Li2NiZrO4 (C2/m)

The starting structure is that of LiVO2 (R-3m), with V replaced by equal parts of Ni and Zr in one ordered arrangement.

The geometry is from PBE (VASP, 520 eV cutoff) under symmetry constraints. Single-point runs followed with PBE+U (GPAW; U = 6.2 eV on Ni 3d) and r2SCAN (Quantum ESPRESSO). Values from the machine-learned potential MACE-MPA-0 follow a separate relaxation.

Computing times, on virtual CPUs of a shared server
Method | k-points | One run
PBE (VASP) | 9×9×5 | not given
PBE+U (GPAW) | 9×9×5 | 17 min on 4 CPUs
r2SCAN (Quantum ESPRESSO) | 9×9×5 | not given
MACE-MPA-0 | n/a | under 1 s on 1 CPU
One run is the wall time to compute the 8-atom cell from scratch, at fixed geometry with those k-points, plus any analysis of its bands, orbitals and charges, which differs between methods.

The spins were started parallel, and another order may lie lower.

data_Li2NiZrO4
_symmetry_space_group_name_H-M 'C2/m'
_symmetry_Int_Tables_number 12
_cell_length_a 10.069
_cell_length_b 3.14
_cell_length_c 5.172
_cell_angle_alpha 90
_cell_angle_beta 99.81
_cell_angle_gamma 90
loop_
_atom_site_label
_atom_site_fract_x
_atom_site_fract_y
_atom_site_fract_z
Li1 0.2469 0 0.2166
O1 0.1181 0 0.8768
O2 0.3818 0 0.6168
Ni1 0 0.5 0
Zr1 0 0 0.5

Li has 6 O at 2.00 to 2.29 Å; Zr has 6 O at 2.10 to 2.12 Å; Ni has 6 O at 2.13 Å.

Property | Method and value
Band gap (eV) | PBE gives 1.26, PBE+U gives 3.21, r2SCAN gives 2.45
Formation energy (eV/atom) | PBE gives −2.200
Spin moment per atom (μB) | PBE gives 0.25, PBE+U gives 0.25, r2SCAN gives 0.25
Volume per atom (Å³) | PBE gives 10.07, MACE-MPA-0 gives 10.29
Bulk modulus (GPa) | MACE-MPA-0 gives 92
Harmonic-mean hole mass (m_e) | PBE gives 1.40

In PBE the valence edge is mainly O p and Ni d; the conduction edge is mainly Ni d.

At 0 K, MACE-MPA-0 finds no imaginary vibration in a supercell of 64 atoms.